Relaxed structures: Sn3Ge2C

A uniaxial stress strained Sn3Ge2C along [001]. Positive strain is tensile. Indices refer to the conventional cell of the ordered crystal (I-4m2). The atoms and the rest of the lattice relaxed, so that the only stress is the imposed one.

Sn3Ge2C (I-4m2), relaxed in LDA (VASP):
{"group": "I-4m2", "cell": {"a": 4.034, "c": 17.346}, "sites": [["C", "2a", 0, 0, 0], ["Ge", "4e", 0, 0, 0.3422], ["Sn", "2d", 0, 0.5, 0.75], ["Sn", "4f", 0, 0.5, 0.0648]]}

Sn3Ge2C (I-4m2), -2% uniaxial strain along [001], relaxed in r2SCAN (our DFT code):
{"group": "I-4m2", "cell": {"a": 4.095, "c": 17.082}, "sites": [["C", "2a", 0, 0, 0], ["Ge", "4e", 0, 0, 0.3421], ["Sn", "2d", 0, 0.5, 0.75], ["Sn", "4f", 0, 0.5, 0.0655]]}

Sn3Ge2C (I-4m2), -2% uniaxial strain along [001], relaxed in PBEsol (our DFT code):
{"group": "I-4m2", "cell": {"a": 4.08, "c": 17.083}, "sites": [["C", "2a", 0, 0, 0], ["Ge", "4e", 0, 0, 0.3424], ["Sn", "2d", 0, 0.5, 0.75], ["Sn", "4f", 0, 0.5, 0.0645]]}

Sn3Ge2C (I-4m2), -2% uniaxial strain along [001], relaxed in LDA (VASP):
{"group": "I-4m2", "cell": {"a": 4.062, "c": 16.997}, "sites": [["C", "2a", 0, 0, 0], ["Ge", "4e", 0, 0, 0.3424], ["Sn", "2d", 0, 0.5, 0.75], ["Sn", "4f", 0, 0.5, 0.0646]]}

Sn3Ge2C (I-4m2), -2% uniaxial strain along [001], relaxed in HSE12s (our DFT code):
{"group": "I-4m2", "cell": {"a": 4.081, "c": 17.009}, "sites": [["C", "2a", 0, 0, 0], ["Ge", "4e", 0, 0, 0.3422], ["Sn", "2d", 0, 0.5, 0.75], ["Sn", "4f", 0, 0.5, 0.0653]]}

Sn3Ge2C (I-4m2), -2% uniaxial strain along [001], relaxed in HSE06 (our DFT code):
{"group": "I-4m2", "cell": {"a": 4.087, "c": 17.032}, "sites": [["C", "2a", 0, 0, 0], ["Ge", "4e", 0, 0, 0.3422], ["Sn", "2d", 0, 0.5, 0.75], ["Sn", "4f", 0, 0.5, 0.0653]]}

Sn3Ge2C (I-4m2), -1% uniaxial strain along [001], relaxed in r2SCAN (our DFT code):
{"group": "I-4m2", "cell": {"a": 4.083, "c": 17.256}, "sites": [["C", "2a", 0, 0, 0], ["Ge", "4e", 0, 0, 0.342], ["Sn", "2d", 0, 0.5, 0.75], ["Sn", "4f", 0, 0.5, 0.0656]]}

Sn3Ge2C (I-4m2), -1% uniaxial strain along [001], relaxed in PBEsol (our DFT code):
{"group": "I-4m2", "cell": {"a": 4.066, "c": 17.257}, "sites": [["C", "2a", 0, 0, 0], ["Ge", "4e", 0, 0, 0.3423], ["Sn", "2d", 0, 0.5, 0.75], ["Sn", "4f", 0, 0.5, 0.0646]]}

Sn3Ge2C (I-4m2), -1% uniaxial strain along [001], relaxed in LDA (VASP):
{"group": "I-4m2", "cell": {"a": 4.048, "c": 17.17}, "sites": [["C", "2a", 0, 0, 0], ["Ge", "4e", 0, 0, 0.3423], ["Sn", "2d", 0, 0.5, 0.75], ["Sn", "4f", 0, 0.5, 0.0647]]}

Sn3Ge2C (I-4m2), -1% uniaxial strain along [001], relaxed in HSE12s (our DFT code):
{"group": "I-4m2", "cell": {"a": 4.068, "c": 17.183}, "sites": [["C", "2a", 0, 0, 0], ["Ge", "4e", 0, 0, 0.3421], ["Sn", "2d", 0, 0.5, 0.75], ["Sn", "4f", 0, 0.5, 0.0654]]}

Sn3Ge2C (I-4m2), -1% uniaxial strain along [001], relaxed in HSE06 (our DFT code):
{"group": "I-4m2", "cell": {"a": 4.074, "c": 17.205}, "sites": [["C", "2a", 0, 0, 0], ["Ge", "4e", 0, 0, 0.3421], ["Sn", "2d", 0, 0.5, 0.75], ["Sn", "4f", 0, 0.5, 0.0655]]}

Sn3Ge2C (I-4m2), +1% uniaxial strain along [001], relaxed in r2SCAN (our DFT code):
{"group": "I-4m2", "cell": {"a": 4.058, "c": 17.604}, "sites": [["C", "2a", 0, 0, 0], ["Ge", "4e", 0, 0, 0.3418], ["Sn", "2d", 0, 0.5, 0.75], ["Sn", "4f", 0, 0.5, 0.0659]]}

Sn3Ge2C (I-4m2), +1% uniaxial strain along [001], relaxed in PBEsol (our DFT code):
{"group": "I-4m2", "cell": {"a": 4.039, "c": 17.606}, "sites": [["C", "2a", 0, 0, 0], ["Ge", "4e", 0, 0, 0.3421], ["Sn", "2d", 0, 0.5, 0.75], ["Sn", "4f", 0, 0.5, 0.0649]]}

Sn3Ge2C (I-4m2), +1% uniaxial strain along [001], relaxed in LDA (VASP):
{"group": "I-4m2", "cell": {"a": 4.021, "c": 17.517}, "sites": [["C", "2a", 0, 0, 0], ["Ge", "4e", 0, 0, 0.3421], ["Sn", "2d", 0, 0.5, 0.75], ["Sn", "4f", 0, 0.5, 0.0649]]}

Sn3Ge2C (I-4m2), +1% uniaxial strain along [001], relaxed in HSE12s (our DFT code):
{"group": "I-4m2", "cell": {"a": 4.044, "c": 17.53}, "sites": [["C", "2a", 0, 0, 0], ["Ge", "4e", 0, 0, 0.3419], ["Sn", "2d", 0, 0.5, 0.75], ["Sn", "4f", 0, 0.5, 0.0657]]}

Sn3Ge2C (I-4m2), +1% uniaxial strain along [001], relaxed in HSE06 (our DFT code):
{"group": "I-4m2", "cell": {"a": 4.05, "c": 17.553}, "sites": [["C", "2a", 0, 0, 0], ["Ge", "4e", 0, 0, 0.3419], ["Sn", "2d", 0, 0.5, 0.75], ["Sn", "4f", 0, 0.5, 0.0657]]}

Sn3Ge2C (I-4m2), +2% uniaxial strain along [001], relaxed in r2SCAN (our DFT code):
{"group": "I-4m2", "cell": {"a": 4.047, "c": 17.779}, "sites": [["C", "2a", 0, 0, 0], ["Ge", "4e", 0, 0, 0.3417], ["Sn", "2d", 0, 0.5, 0.75], ["Sn", "4f", 0, 0.5, 0.0659]]}

Sn3Ge2C (I-4m2), +2% uniaxial strain along [001], relaxed in PBEsol (our DFT code):
{"group": "I-4m2", "cell": {"a": 4.027, "c": 17.78}, "sites": [["C", "2a", 0, 0, 0], ["Ge", "4e", 0, 0, 0.342], ["Sn", "2d", 0, 0.5, 0.75], ["Sn", "4f", 0, 0.5, 0.0649]]}

Sn3Ge2C (I-4m2), +2% uniaxial strain along [001], relaxed in LDA (VASP):
{"group": "I-4m2", "cell": {"a": 4.009, "c": 17.691}, "sites": [["C", "2a", 0, 0, 0], ["Ge", "4e", 0, 0, 0.342], ["Sn", "2d", 0, 0.5, 0.75], ["Sn", "4f", 0, 0.5, 0.065]]}

Sn3Ge2C (I-4m2), +2% uniaxial strain along [001], relaxed in HSE12s (our DFT code):
{"group": "I-4m2", "cell": {"a": 4.033, "c": 17.704}, "sites": [["C", "2a", 0, 0, 0], ["Ge", "4e", 0, 0, 0.3418], ["Sn", "2d", 0, 0.5, 0.75], ["Sn", "4f", 0, 0.5, 0.0658]]}

Sn3Ge2C (I-4m2), +2% uniaxial strain along [001], relaxed in HSE06 (our DFT code):
{"group": "I-4m2", "cell": {"a": 4.039, "c": 17.727}, "sites": [["C", "2a", 0, 0, 0], ["Ge", "4e", 0, 0, 0.3418], ["Sn", "2d", 0, 0.5, 0.75], ["Sn", "4f", 0, 0.5, 0.0658]]}

Sn3Ge2C (I-4m2), +2% uniaxial strain along [001], other dimensions held, relaxed in r2SCAN (our DFT code):
{"group": "I-4m2", "cell": {"a": 4.07, "c": 17.779}, "sites": [["C", "2a", 0, 0, 0], ["Ge", "4e", 0, 0, 0.3417], ["Sn", "2d", 0, 0.5, 0.75], ["Sn", "4f", 0, 0.5, 0.066]]}

Sn3Ge2C (I-4m2), +2% uniaxial strain along [001], other dimensions held, relaxed in PBEsol (our DFT code):
{"group": "I-4m2", "cell": {"a": 4.052, "c": 17.78}, "sites": [["C", "2a", 0, 0, 0], ["Ge", "4e", 0, 0, 0.342], ["Sn", "2d", 0, 0.5, 0.75], ["Sn", "4f", 0, 0.5, 0.065]]}

Sn3Ge2C (I-4m2), +2% uniaxial strain along [001], other dimensions held, relaxed in LDA (VASP):
{"group": "I-4m2", "cell": {"a": 4.034, "c": 17.691}, "sites": [["C", "2a", 0, 0, 0], ["Ge", "4e", 0, 0, 0.3421], ["Sn", "2d", 0, 0.5, 0.75], ["Sn", "4f", 0, 0.5, 0.065]]}

Sn3Ge2C (I-4m2), +2% uniaxial strain along [001], other dimensions held, relaxed in HSE12s (our DFT code):
{"group": "I-4m2", "cell": {"a": 4.056, "c": 17.704}, "sites": [["C", "2a", 0, 0, 0], ["Ge", "4e", 0, 0, 0.3418], ["Sn", "2d", 0, 0.5, 0.75], ["Sn", "4f", 0, 0.5, 0.0658]]}

Sn3Ge2C (I-4m2), +2% uniaxial strain along [001], other dimensions held, relaxed in HSE06 (our DFT code):
{"group": "I-4m2", "cell": {"a": 4.062, "c": 17.727}, "sites": [["C", "2a", 0, 0, 0], ["Ge", "4e", 0, 0, 0.3418], ["Sn", "2d", 0, 0.5, 0.75], ["Sn", "4f", 0, 0.5, 0.0658]]}
